Relaxed structures: In3Al2As5

Biaxial strain was applied to In3Al2As5 in the (100) plane. Positive strain is tensile. Indices refer to the conventional cell of the ordered crystal (Cm). On the cubic axes of the simpler crystal in which Al and In aren't told apart, (100) is of the type {211}. The atoms and the rest of the lattice relaxed, so that the only stress is the imposed one.

In3Al2As5 (Cm), -1.5% biaxial strain in the (100) plane, relaxed in PBE (VASP):
{"group": "Cm", "cell": {"a": 14.056, "b": 4.178, "c": 10.233, "beta": 118.41}, "sites": [["Al", "2a", 0.2032, 0, 0.553], ["Al", "2a", 0.4955, 0.5, 0.7463], ["As", "2a", 0.1134, 0.5, 0.4164], ["As", "2a", 0.1831, 0, 0.7799], ["As", "2a", 0.3046, 0.5, 0.201], ["As", "2a", 0.3982, 0, 0.6158], ["As", "2a", 0.4979, 0.5, 0.9878], ["In", "2a", 0.1018, 0.5, 0.1504], ["In", "2a", 0.2942, 0.5, 0.9372], ["In", "2a", 0.408, 0, 0.3623]]}

In3Al2As5 (Cm), +1.5% biaxial strain in the (100) plane, relaxed in PBE (VASP):
{"group": "Cm", "cell": {"a": 14.04, "b": 4.305, "c": 10.545, "beta": 120.36}, "sites": [["Al", "2a", 0.2022, 0, 0.5535], ["Al", "2a", 0.4951, 0.5, 0.7471], ["As", "2a", 0.1143, 0.5, 0.4162], ["As", "2a", 0.1842, 0, 0.7791], ["As", "2a", 0.3057, 0.5, 0.2006], ["As", "2a", 0.3996, 0, 0.6152], ["As", "2a", 0.4993, 0.5, 0.9873], ["In", "2a", 0.1004, 0.5, 0.151], ["In", "2a", 0.293, 0.5, 0.9376], ["In", "2a", 0.4062, 0, 0.3624]]}

In3Al2As5 (Cm), +3% biaxial strain in the (100) plane, relaxed in PBE (VASP):
{"group": "Cm", "cell": {"a": 14.042, "b": 4.369, "c": 10.701, "beta": 121.27}, "sites": [["Al", "2a", 0.2017, 0, 0.5537], ["Al", "2a", 0.4948, 0.5, 0.7473], ["As", "2a", 0.1148, 0.5, 0.4162], ["As", "2a", 0.1847, 0, 0.779], ["As", "2a", 0.3062, 0.5, 0.2006], ["As", "2a", 0.4002, 0, 0.615], ["As", "2a", 0.4999, 0.5, 0.9872], ["In", "2a", 0.0999, 0.5, 0.151], ["In", "2a", 0.2924, 0.5, 0.9377], ["In", "2a", 0.4055, 0, 0.3624]]}

In3Al2As5 (Cm), +3% biaxial strain in the (100) plane, other dimensions held, relaxed in PBE (VASP):
{"group": "Cm", "cell": {"a": 14.147, "b": 4.369, "c": 10.701, "beta": 120.14}, "sites": [["Al", "2a", 0.202, 0, 0.5538], ["Al", "2a", 0.495, 0.5, 0.7473], ["As", "2a", 0.1143, 0.5, 0.4161], ["As", "2a", 0.1848, 0, 0.7799], ["As", "2a", 0.3058, 0.5, 0.2007], ["As", "2a", 0.3997, 0, 0.6149], ["As", "2a", 0.4996, 0.5, 0.9875], ["In", "2a", 0.1002, 0.5, 0.1506], ["In", "2a", 0.2928, 0.5, 0.9377], ["In", "2a", 0.4057, 0, 0.3617]]}
